Relaxed structures: MgGa2GeN4

In MgGa2GeN4, every Ga atom was replaced by Al or In. Each began in the structure of MgGa2GeN4, and the atoms and the lattice relaxed within its symmetry.

MgGa2GeN4 (I-4), relaxed in vdW-DF-cx (SIESTA):
{"group": "I-4", "cell": {"a": 4.546, "c": 9.189}, "sites": [["Ga", "2a", 0, 0, 0], ["Ga", "2c", 0, 0.5, 0.25], ["Ge", "2d", 0, 0.5, 0.75], ["Mg", "2b", 0, 0, 0.5], ["N", "8g", 0.2332, 0.7519, 0.869]]}

MgAl2GeN4 (I-4), relaxed in vdW-DF-cx (SIESTA):
{"group": "I-4", "cell": {"a": 4.487, "c": 9.003}, "sites": [["Al", "2a", 0, 0, 0], ["Al", "2c", 0, 0.5, 0.25], ["Ge", "2d", 0, 0.5, 0.75], ["Mg", "2b", 0, 0, 0.5], ["N", "8g", 0.2333, 0.765, 0.8689]]}

MgIn2GeN4 (I-4), relaxed in vdW-DF-cx (SIESTA):
{"group": "I-4", "cell": {"a": 4.811, "c": 9.66}, "sites": [["Ge", "2d", 0, 0.5, 0.75], ["In", "2a", 0, 0, 0], ["In", "2c", 0, 0.5, 0.25], ["Mg", "2b", 0, 0, 0.5], ["N", "8g", 0.217, 0.2679, 0.6316]]}

MgAl2GeN4 (I-4), held on the lattice of MgGa2GeN4, relaxed in PBEsol (VASP):
{"group": "I-4", "cell": {"a": 4.502, "c": 9.095}, "sites": [["Al", "2a", 0, 0, 0], ["Al", "2c", 0, 0.5, 0.25], ["Ge", "2d", 0, 0.5, 0.75], ["Mg", "2b", 0, 0, 0.5], ["N", "8g", 0.231, 0.7632, 0.868]]}

MgAl2GeN4 (I-4), held on the lattice of MgGa2GeN4, relaxed in vdW-DF-cx (SIESTA):
{"group": "I-4", "cell": {"a": 4.546, "c": 9.189}, "sites": [["Al", "2a", 0, 0, 0], ["Al", "2c", 0, 0.5, 0.25], ["Ge", "2d", 0, 0.5, 0.75], ["Mg", "2b", 0, 0, 0.5], ["N", "8g", 0.2322, 0.7654, 0.8686]]}
